Zn3SeTe2 (P63mc)

Zn3SeTe2 was built from Cd3SeTe2 (Cmc21; itself made from CdTe by substitution) by replacing Cd by Zn.

Method
The geometry is from PBE (VASP, 450 eV cutoff) under symmetry constraints. Single-point runs followed with the hybrid PBE0@PBE (GPAW) and GLLB-SC (GPAW). Values from the machine-learned potential SevenNet-l3i5 follow a separate relaxation.

Computing times, on virtual CPUs of a shared server
Method | k-points | One run
PBE (VASP) | 7×7×1 | not given
GLLB-SC (GPAW) | 7×7×1 | 2.4 min on 2 CPUs
PBE0@PBE (GPAW) | 4×4×1 | 1.8 min on 4 CPUs
SevenNet-l3i5 | n/a | under 1 s on 1 CPU
One run is the wall time to compute the 12-atom cell from scratch, at fixed geometry with those k-points, plus any analysis of its bands, orbitals and charges, which differs between methods.

Spin-orbit coupling is left out of the properties listed below, though the crystal holds Te.

Structure
Hexagonal, P63mc (No. 186), with a = 4.264 Å, c = 21.001 Å
Se 2b (2/3, 1/3, 0.4586)
Zn 2b (1/3, 2/3, 0.4938), 2b (2/3, 1/3, 0.3400), 2b (1/3, 2/3, 0.1670)
Te 2b (1/3, 2/3, 0.2941), 2b (2/3, 1/3, 0.1215)

Properties
Property | Method and value
Band gap (eV) | PBE gives 0.53, PBE0@PBE gives 2.05, GLLB-SC gives 1.07
Formation energy (eV/atom) | PBE gives −0.516, SevenNet-l3i5 gives −0.530
Volume per atom (Å³) | PBE gives 27.55, SevenNet-l3i5 gives 27.70
Bulk modulus (GPa) | PBE gives 47, SevenNet-l3i5 gives 47
Harmonic-mean electron mass (m_e) | PBE gives 0.083, GLLB-SC gives 0.108
Harmonic-mean hole mass (m_e) | PBE gives 0.20, GLLB-SC gives 0.24
Shear modulus (GPa) | PBE gives 23, SevenNet-l3i5 gives 20
Highest TO phonon at Γ (cm⁻¹) | PBE gives 219, SevenNet-l3i5 gives 195

In PBE the gap is direct; the valence edge is mainly Te p. The force field Stillinger-Weber disagrees on the highest TO phonon at Γ, giving 309 cm⁻¹.

Stability
At 0 K, PBE finds no imaginary vibration at the zone centre.